GaAl2B2N5 (Imm2)

GaAl2B2N5 was built from GaAl2B2As5 (Imm2; itself made from AlAs by substitution) by replacing As by N.

The geometry is from r2SCAN (our DFT code, 500 eV cutoff) under symmetry constraints. Single-point runs followed with the hybrid HSE06 (our DFT code).

Computing times, on virtual CPUs of a shared AMD EPYC server
Method | k-points | One run
r2SCAN (our DFT code) | 8×8×8 | 67 s on 1 CPU
SCAN (VASP) | 8×8×8 | not given
HSE06 (our DFT code) | 5×5×5 | 71 s on 1 CPU
HSE12 (VASP) | 5×5×5 | not given
One run is the wall time to compute the 10-atom cell from scratch, at fixed geometry with those k-points, plus any analysis of its bands, orbitals and charges, which differs between methods.

For the thermal conductivity, force constants were fitted to randomly displaced supercells, with k-meshes of their own, for the phonons' Boltzmann equation with three-phonon, four-phonon and isotope scattering. The crystal is perfect, ordered and at its 0 K volume, and conduction and scattering by electrons are left out. With r2SCAN or PBEsol, half of about 90 measured crystals came within a fifth and nine in ten within a factor of 2, not counting the softest and most anharmonic, for which no value is given. A random alloy can conduct several times less than an ordered one, and tens of times less if its masses differ widely. A learned potential lacks long-range dipole forces, and is typically 10 to 25% from DFT.

The crystal is orthorhombic (Imm2). Its primitive cell in fractional coordinates:
a, b, c = 2.865, 2.859, 10.729 Å; α, β, γ = 97.66°, 82.33°, 90°
B 0.792 0.208 0.4161
B 0.2105 0.7895 0.5791
Al 0.9982 0.0018 0.0036
Al 0.3878 0.6122 0.2244
Ga 0.6117 0.3883 0.7766
N 0.9428 0.5572 0.1143
N 0.3323 0.1677 0.3355
N 0.7511 0.7489 0.4978
N 0.1709 0.3291 0.6581
N 0.5527 0.9473 0.8945

Property | Method and value
Band gap (eV) | r2SCAN gives 3.16, HSE06 gives 3.82
Formation energy (eV/atom) | r2SCAN gives −1.016
Volume per atom (Å³) | r2SCAN gives 8.63
Mean lattice thermal conductivity at 300 K (W/(m K)) | r2SCAN gives 69.8

In r2SCAN the gap is indirect; the valence edge is mainly N p; the conduction edge is mainly Al p.

At 0 K, r2SCAN finds no imaginary vibration at the zone centre.